Relaxed structures: SnGe4

The amount of Sb in SnGe4 was varied, by putting it in place of one Ge atom (site 2 of 5) in cells of 20 and 10 atoms. In each cell the atoms and the lattice relaxed.

Sb substituting for Ge (site 2 of 5) in SnGe4 (I-4m2), 6.25% Sb, relaxed in PBE (Quantum ESPRESSO):
20
Lattice="4.2723 0 -4.2502 -4.2722 0 -4.25 2.1361 15.0251 2.125" pbc="T T T"
Ge 2.134 0.048 -6.363
Ge 0 4.211 -6.375
Sn 2.12 5.828 -6.372
Ge -2.136 1.431 -4.25
Ge 2.136 1.456 -4.25
Ge -2.136 7.434 -4.25
Ge 2.136 7.441 -4.25
Ge 2.136 13.686 -4.25
Ge -0.005 2.833 -4.243
Sn -0.001 9.023 -4.131
Ge 2.138 0.048 -2.137
Ge 0 4.242 -2.125
Sn 2.152 5.828 -2.128
Ge 0 10.787 -2.125
Sb 4.272 10.78 -2.125
Ge -2.019 12.301 -2.125
Ge 2.019 12.301 -2.125
Sn 0.002 9.023 -0.12
Ge 0.005 2.833 -0.007
Ge 2.136 13.689 0

Sb substituting for Ge (site 2 of 5) in SnGe4 (I-4m2), 12.5% Sb, relaxed in PBE (Quantum ESPRESSO):
10
Lattice="-4.3297 0 0 0 0 -4.2979 -2.1648 -15.1764 2.149" pbc="T T T"
Ge -4.33 -13.689 -2.149
Ge -2.165 -12.32 -2.149
Ge -4.33 -7.752 -2.149
Sn -2.165 -6.19 -2.149
Ge -4.33 -1.262 -2.149
Ge -4.33 -15.07 0
Ge -2.165 -10.943 0
Sn -4.33 -9.354 0
Sb -2.165 -4.272 0
Ge -4.33 -2.619 0
